Relaxed structures: CaAg2In

Films of CaAg2In with (110) faces were cut to different thicknesses. Each has the bulk's composition, and bare surfaces. The in-plane lattice was held at the bulk's, and all atoms relaxed.

CaAg2In (Fm-3m), relaxed in r2SCAN:
{"group": "Fm-3m", "cell": {"a": 7.003}, "sites": [["Ag", "8c", 0.25, 0.25, 0.25], ["Ca", "4a", 0, 0, 0], ["In", "4b", 0, 0, 0.5]]}

CaAg2In (Fm-3m), relaxed in PBEsol:
{"group": "Fm-3m", "cell": {"a": 6.926}, "sites": [["Ag", "8c", 0.25, 0.25, 0.25], ["Ca", "4a", 0, 0, 0], ["In", "4b", 0, 0, 0.5]]}

CaAg2In (Fm-3m), relaxed in r2SCAN+D3(BJ)-ATM:
{"group": "Fm-3m", "cell": {"a": 6.963}, "sites": [["Ag", "8c", 0.25, 0.25, 0.25], ["Ca", "4a", 0, 0, 0], ["In", "4b", 0, 0, 0.5]]}

The (110) surface of CaAg2In (Fm-3m), 4.9 Å film, relaxed in r2SCAN:
8
Lattice="4.9519 0 0 0 7.0031 0 0 0 15.4498" pbc="T T F"
Ca 2.476 3.502 6.171
Ag 0 1.47 6.635
Ag 0 5.533 6.635
In 2.476 0 6.816
In 0 3.502 8.633
Ag 2.476 2.032 8.814
Ag 2.476 4.971 8.814
Ca 0 0 9.279

The (110) surface of CaAg2In (Fm-3m), 4.9 Å film, relaxed in PBEsol:
8
Lattice="4.8972 0 0 0 6.9257 0 0 0 15.4498" pbc="T T F"
Ca 2.449 3.463 6.166
Ag 0 1.458 6.664
Ag 0 5.468 6.664
In 2.449 0 6.799
In 0 3.463 8.651
Ag 2.449 2.005 8.786
Ag 2.449 4.921 8.786
Ca 0 0 9.284

The (110) surface of CaAg2In (Fm-3m), 4.9 Å film, relaxed in r2SCAN+D3(BJ)-ATM:
8
Lattice="4.9238 0 0 0 6.9633 0 0 0 15.4498" pbc="T T F"
Ca 2.462 3.482 6.155
Ag 0 1.47 6.648
Ag 0 5.493 6.648
In 2.462 0 6.793
In 0 3.482 8.657
Ag 2.462 2.011 8.802
Ag 2.462 4.952 8.802
Ca 0 0 9.294

The (110) surface of CaAg2In (Fm-3m), 7.3 Å film, relaxed in r2SCAN:
12
Lattice="4.9519 0 0 0 7.0031 0 0 0 17.8996" pbc="T T F"
Ca 2.476 3.502 6.278
Ag 0 1.551 6.462
Ag 0 5.452 6.462
In 2.476 0 6.607
Ca 0 0 8.95
Ag 2.476 1.937 8.95
In 0 3.502 8.95
Ag 2.476 5.066 8.95
In 2.476 0 11.292
Ag 0 1.551 11.438
Ag 0 5.452 11.438
Ca 2.476 3.502 11.622

The (110) surface of CaAg2In (Fm-3m), 7.3 Å film, relaxed in PBEsol:
12
Lattice="4.8972 0 0 0 6.9257 0 0 0 17.8996" pbc="T T F"
Ca 2.449 3.463 6.287
Ag 0 1.553 6.508
Ag 0 5.373 6.508
In 2.449 0 6.646
Ca 0 0 8.95
Ag 2.449 1.921 8.95
In 0 3.463 8.95
Ag 2.449 5.005 8.95
In 2.449 0 11.253
Ag 0 1.553 11.391
Ag 0 5.373 11.391
Ca 2.449 3.463 11.613

The (110) surface of CaAg2In (Fm-3m), 7.3 Å film, relaxed in r2SCAN+D3(BJ)-ATM:
12
Lattice="4.9238 0 0 0 6.9633 0 0 0 17.8996" pbc="T T F"
Ca 2.462 3.482 6.276
Ag 0 1.555 6.482
Ag 0 5.408 6.482
In 2.462 0 6.613
Ca 0 0 8.95
Ag 2.462 1.925 8.95
In 0 3.482 8.95
Ag 2.462 5.039 8.95
In 2.462 0 11.286
Ag 0 1.555 11.418
Ag 0 5.408 11.418
Ca 2.462 3.482 11.624

The (110) surface of CaAg2In (Fm-3m), 9.8 Å film, relaxed in r2SCAN:
16
Lattice="4.9519 0 0 0 7.0031 0 0 0 20.3494" pbc="T T F"
Ca 2.476 3.502 5.911
In 2.476 0 6.294
Ag 0 1.492 6.583
Ag 0 5.511 6.583
Ag 2.476 1.909 8.453
Ag 2.476 5.094 8.453
In 0 3.502 8.722
Ca 0 0 9.25
Ca 2.476 3.502 11.099
In 2.476 0 11.628
Ag 0 1.593 11.897
Ag 0 5.41 11.897
Ag 2.476 2.01 13.766
Ag 2.476 4.993 13.766
In 0 3.502 14.055
Ca 0 0 14.439

The (110) surface of CaAg2In (Fm-3m), 9.8 Å film, relaxed in PBEsol:
16
Lattice="4.8972 0 0 0 6.9257 0 0 0 20.3494" pbc="T T F"
Ca 2.449 3.463 5.961
In 2.449 0 6.364
Ag 0 1.494 6.629
Ag 0 5.432 6.629
Ag 2.449 1.896 8.501
Ag 2.449 5.029 8.501
In 0 3.463 8.795
Ca 0 0 9.231
Ca 2.449 3.463 11.118
In 2.449 0 11.554
Ag 0 1.567 11.849
Ag 0 5.359 11.849
Ag 2.449 1.969 13.721
Ag 2.449 4.957 13.721
In 0 3.463 13.986
Ca 0 0 14.388

The (110) surface of CaAg2In (Fm-3m), 9.8 Å film, relaxed in r2SCAN+D3(BJ)-ATM:
16
Lattice="4.9238 0 0 0 6.9633 0 0 0 20.3494" pbc="T T F"
Ca 2.462 3.482 5.937
In 2.462 0 6.311
Ag 0 1.498 6.607
Ag 0 5.465 6.607
Ag 2.462 1.887 8.487
Ag 2.462 5.077 8.487
In 0 3.482 8.771
Ca 0 0 9.244
Ca 2.462 3.482 11.106
In 2.462 0 11.579
Ag 0 1.595 11.863
Ag 0 5.368 11.863
Ag 2.462 1.984 13.742
Ag 2.462 4.98 13.742
In 0 3.482 14.039
Ca 0 0 14.412
